Relaxed structures: SnGeSi4

In SnGeSi4, every Sn atom was replaced by C or Pb. Each began in the structure of SnGeSi4, and the atoms and the lattice relaxed within its symmetry.

CGeSi4 (Imm2), relaxed in r2SCAN (VASP):
{"group": "Imm2", "cell": {"a": 3.595, "b": 3.606, "c": 15.519}, "sites": [["C", "2a", 0, 0, 0.834], ["Ge", "2a", 0, 0, 0.1756], ["Si", "2a", 0, 0, 0.4906], ["Si", "2b", 0, 0.5, 0.2701], ["Si", "2b", 0, 0.5, 0.5813], ["Si", "2b", 0, 0.5, 0.8984]]}

CGeSi4 (Imm2), relaxed in LDA (Quantum ESPRESSO):
{"group": "Imm2", "cell": {"a": 3.56, "b": 3.567, "c": 15.399}, "sites": [["C", "2b", 0, 0.5, 0.834], ["Ge", "2b", 0, 0.5, 0.176], ["Si", "2a", 0, 0, 0.2714], ["Si", "2a", 0, 0, 0.5814], ["Si", "2a", 0, 0, 0.8971], ["Si", "2b", 0, 0.5, 0.4901]]}

PbGeSi4 (Imm2), relaxed in r2SCAN (VASP):
{"group": "Imm2", "cell": {"a": 4.021, "b": 4.026, "c": 17.275}, "sites": [["Ge", "2b", 0, 0.5, 0.8397], ["Pb", "2b", 0, 0.5, 0.1658], ["Si", "2a", 0, 0, 0.2616], ["Si", "2a", 0, 0, 0.5693], ["Si", "2a", 0, 0, 0.9189], ["Si", "2b", 0, 0.5, 0.4948]]}

PbGeSi4 (Imm2), relaxed in LDA (Quantum ESPRESSO):
{"group": "Imm2", "cell": {"a": 3.987, "b": 3.992, "c": 17.076}, "sites": [["Ge", "2b", 0, 0.5, 0.8397], ["Pb", "2b", 0, 0.5, 0.1657], ["Si", "2a", 0, 0, 0.2617], ["Si", "2a", 0, 0, 0.5692], ["Si", "2a", 0, 0, 0.9189], ["Si", "2b", 0, 0.5, 0.4947]]}
